Relaxed structures: NaAgN2O4

The amount of C in NaAgN2O4 was varied, by putting it in place of one N atom (site 2 of 2) in cells of 32 and 16 atoms. In each cell the atoms and the lattice relaxed.

C substituting for N (site 2 of 2) in NaAgN2O4 (Cm), 12.5% C, spin-polarized, relaxed in PBE (VASP):
32
Lattice="0 -7.387 0 8.2283 0 0.6502 0.4674 3.6935 8.1643" pbc="T T T"
O 1.08 0 0.764
O 1.11 -3.693 0.957
O 5.351 -5.515 1.146
O 5.351 -1.872 1.146
Na 2.477 -5.539 1.906
Na 2.477 -1.848 1.906
Na 6.721 0 2.133
Na 6.623 -3.693 2.309
O 3.387 0 3.061
O 3.318 -3.693 3.386
N 0.39 -5.596 3.453
N 0.39 -1.791 3.453
O 7.413 -5.587 3.713
O 7.413 -1.8 3.713
N 4.517 -3.693 3.784
C 4.367 0 3.819
O 0.55 -1.742 4.712
O 0.55 1.742 4.712
O 4.673 -3.693 5.047
O 4.525 0 5.057
Ag 2.794 -3.693 6.182
Ag 2.794 0 6.39
Ag 6.865 -1.71 6.482
Ag 6.865 1.71 6.482
N 1.247 -3.693 7.69
O 4.167 -1.814 7.93
N 1.249 0 7.891
O 4.167 1.814 7.93
O 8.251 -3.693 8.058
N 5.416 -1.798 8.107
N 5.416 1.798 8.107
O 8.249 0 8.289

C substituting for N (site 2 of 2) in NaAgN2O4 (Cm), 25% C, spin-polarized, relaxed in PBE (VASP):
16
Lattice="-4.1596 1.8491 -0.3908 4.1495 5.5117 0.335 3.5925 1.8955 -7.9702" pbc="T T T"
O 0.633 3.757 -7.567
O 4.843 5.551 -7.034
Na 1.949 1.906 -6.399
Na 2.048 5.601 -6.404
O 2.811 3.742 -5.173
O 2.769 7.454 -4.912
C 3.82 3.71 -4.454
N 3.966 7.442 -4.505
O -0.034 1.978 -3.578
O -0.113 5.422 -3.629
Ag -1.88 2.06 -2.396
Ag 2.414 3.419 -1.814
N -3.345 1.904 -0.806
O -0.324 3.636 -0.53
N 0.909 3.578 -0.285
O 3.726 5.502 -0.289
